Relaxed structures: ZrTiFe2

Films of ZrTiFe2 with (110) faces were cut to different thicknesses. Each has the bulk's composition, and bare surfaces. The in-plane lattice was held at the bulk's, and all atoms relaxed.

ZrTiFe2 (P4/mmm), relaxed in PBEsol:
{"group": "P4/mmm", "cell": {"a": 3.018, "c": 6.073}, "sites": [["Fe", "2h", 0.5, 0.5, 0.2673], ["Ti", "1b", 0, 0, 0.5], ["Zr", "1a", 0, 0, 0]]}

The (110) surface of ZrTiFe2 (P4/mmm), 4.3 Å film, spin-polarized, relaxed in r2SCAN (doubtful):
8
Lattice="6.1185 0 0 0 4.3109 0 0 0 15.1343" pbc="T T F"
Zr 0 2.155 6.24
Ti 3.059 2.155 6.353
Fe 1.661 0 6.847
Fe 4.458 0 6.847
Fe 1.661 2.155 8.287
Fe 4.458 2.155 8.287
Ti 3.059 0 8.782
Zr 0 0 8.894

The (110) surface of ZrTiFe2 (P4/mmm), 4.3 Å film, spin-polarized, relaxed in PBEsol:
8
Lattice="6.0731 0 0 0 4.2687 0 0 0 15.1343" pbc="T T F"
Zr 0 2.134 6.324
Ti 3.037 2.134 6.501
Fe 1.596 0 6.827
Fe 4.477 0 6.827
Fe 1.596 2.134 8.307
Fe 4.477 2.134 8.307
Ti 3.037 0 8.633
Zr 0 0 8.81

The (110) surface of ZrTiFe2 (P4/mmm), 6.4 Å film, spin-polarized, relaxed in r2SCAN (doubtful):
12
Lattice="6.1185 0 0 0 4.3109 0 0 0 17.2687" pbc="T T F"
Zr 0 2.155 6.194
Fe 1.64 0 6.513
Fe 4.479 0 6.513
Ti 3.059 2.155 6.485
Zr 0 0 8.634
Ti 3.059 0 8.634
Fe 1.591 2.155 8.634
Fe 4.528 2.155 8.634
Fe 1.64 0 10.755
Fe 4.479 0 10.755
Ti 3.059 2.155 10.783
Zr 0 2.155 11.075

The (110) surface of ZrTiFe2 (P4/mmm), 6.4 Å film, spin-polarized, relaxed in PBEsol:
12
Lattice="6.0731 0 0 0 4.2687 0 0 0 17.2687" pbc="T T F"
Zr 0 2.134 6.287
Ti 3.037 2.134 6.616
Fe 1.63 0 6.656
Fe 4.443 0 6.656
Zr 0 0 8.634
Ti 3.037 0 8.634
Fe 1.581 2.134 8.634
Fe 4.493 2.134 8.634
Fe 1.63 0 10.612
Fe 4.443 0 10.612
Ti 3.037 2.134 10.653
Zr 0 2.134 10.982

The (110) surface of ZrTiFe2 (P4/mmm), 8.5 Å film, relaxed in r2SCAN:
16
Lattice="6.1185 0 0 0 4.3109 0 0 0 19.403" pbc="T T F"
Zr 0 2.155 6.269
Ti 3.059 2.155 6.625
Fe 1.659 0 6.678
Fe 4.46 0 6.678
Zr 0 0 8.58
Ti 3.059 0 8.648
Fe 1.601 2.155 8.606
Fe 4.517 2.155 8.606
Fe 1.601 0 10.797
Fe 4.517 0 10.797
Zr 0 2.155 10.823
Ti 3.059 2.155 10.755
Fe 1.659 2.155 12.725
Fe 4.46 2.155 12.725
Ti 3.059 0 12.778
Zr 0 0 13.134

The (110) surface of ZrTiFe2 (P4/mmm), 8.5 Å film, relaxed in PBEsol:
16
Lattice="6.0731 0 0 0 4.2687 0 0 0 19.403" pbc="T T F"
Zr 0 2.134 6.302
Fe 1.647 0 6.702
Fe 4.426 0 6.702
Ti 3.037 2.134 6.65
Zr 0 0 8.591
Fe 1.589 2.134 8.611
Fe 4.485 2.134 8.611
Ti 3.037 0 8.656
Ti 3.037 2.134 10.747
Fe 1.589 0 10.792
Fe 4.485 0 10.792
Zr 0 2.134 10.812
Fe 1.647 2.134 12.701
Fe 4.426 2.134 12.701
Ti 3.037 0 12.753
Zr 0 0 13.101

The (110) surface of ZrTiFe2 (P4/mmm), 10.7 Å film, spin-polarized, relaxed in r2SCAN (doubtful):
20
Lattice="6.1185 0 0 0 4.3109 0 0 0 21.5374" pbc="T T F"
Zr 0 2.155 6.092
Fe 1.67 0 6.411
Fe 4.449 0 6.411
Ti 3.059 2.155 6.429
Zr 0 0 8.495
Fe 1.609 2.155 8.509
Fe 4.51 2.155 8.509
Ti 3.059 0 8.605
Fe 1.615 0 10.769
Fe 4.504 0 10.769
Zr 0 2.155 10.769
Ti 3.059 2.155 10.769
Ti 3.059 0 12.932
Zr 0 0 13.042
Fe 1.609 2.155 13.028
Fe 4.51 2.155 13.028
Fe 1.67 0 15.126
Fe 4.449 0 15.126
Ti 3.059 2.155 15.108
Zr 0 2.155 15.445

The (110) surface of ZrTiFe2 (P4/mmm), 10.7 Å film, spin-polarized, relaxed in PBEsol:
20
Lattice="6.0731 0 0 0 4.2687 0 0 0 21.5374" pbc="T T F"
Zr 0 2.134 6.276
Ti 3.037 2.134 6.636
Fe 1.657 0 6.683
Fe 4.416 0 6.683
Zr 0 0 8.572
Fe 1.597 2.134 8.627
Fe 4.476 2.134 8.627
Ti 3.037 0 8.674
Fe 1.605 0 10.769
Fe 4.468 0 10.769
Zr 0 2.134 10.769
Ti 3.037 2.134 10.769
Ti 3.037 0 12.864
Fe 1.597 2.134 12.91
Fe 4.476 2.134 12.91
Zr 0 0 12.965
Fe 1.657 0 14.855
Fe 4.416 0 14.855
Ti 3.037 2.134 14.901
Zr 0 2.134 15.261
